Tetragonal Mn3FeNi12 from first principles

The starting structure is that of MnNi3 (Pm-3m), with 1/4 of the Mn replaced by Fe in one ordered arrangement.

How was it computed?
LDA: plane-wave DFT (VASP), gave the structure
SevenNet-l3i5: machine-learned potential, relaxed for itself
PBEsol: all-electron DFT (FLEUR), at the LDA geometry

Computing times, on virtual CPUs of a shared server
Method | k-points | One run
LDA (VASP) | 9×9×2 | not given
PBEsol (FLEUR) | 9×9×2 | 13 min on 6 CPUs
SevenNet-l3i5 | n/a | 1.8 s on 1 CPU
One run is the wall time to compute the 16-atom cell from scratch, at fixed geometry with those k-points, plus any analysis of its bands, orbitals and charges, which differs between methods.

The formation energy's elemental references include antiferromagnetic fcc Mn. The spins were started parallel, and another order may lie lower. The k-mesh alone can make changes of about 3% in the density of states, so its trend here is hardly resolved.

Where are the atoms?
data_Mn3FeNi12
_symmetry_space_group_name_H-M 'P4/mmm'
_symmetry_Int_Tables_number 123
_cell_length_a 3.454
_cell_length_b 3.454
_cell_length_c 13.84
_cell_angle_alpha 90
_cell_angle_beta 90
_cell_angle_gamma 90
loop_
_atom_site_label
_atom_site_fract_x
_atom_site_fract_y
_atom_site_fract_z
Mn1 0 0 0.2495
Mn2 0 0 0
Fe1 0 0 0.5
Ni1 0.5 0.5 0.2506
Ni2 0 0.5 0.1248
Ni3 0.5 0.5 0
Ni4 0 0.5 0.3764
Ni5 0.5 0.5 0.5

What does the calculation predict?
Property | LDA | SevenNet-l3i5 | PBEsol
Formation energy (eV/atom) | −0.035 | −0.093 | n/a
Spin moment per atom (μB) | 1.04 | n/a | 1.13
Volume per atom (Å³) | 10.32 | 11.22 | n/a
Bulk modulus (GPa) | n/a | 182 | n/a

It has no band gap in LDA, and the states at the Fermi level are mainly Ni d and Mn d.

What is known of its stability?
At 0 K, SevenNet-l3i5 finds no imaginary vibration in a supercell of 64 atoms.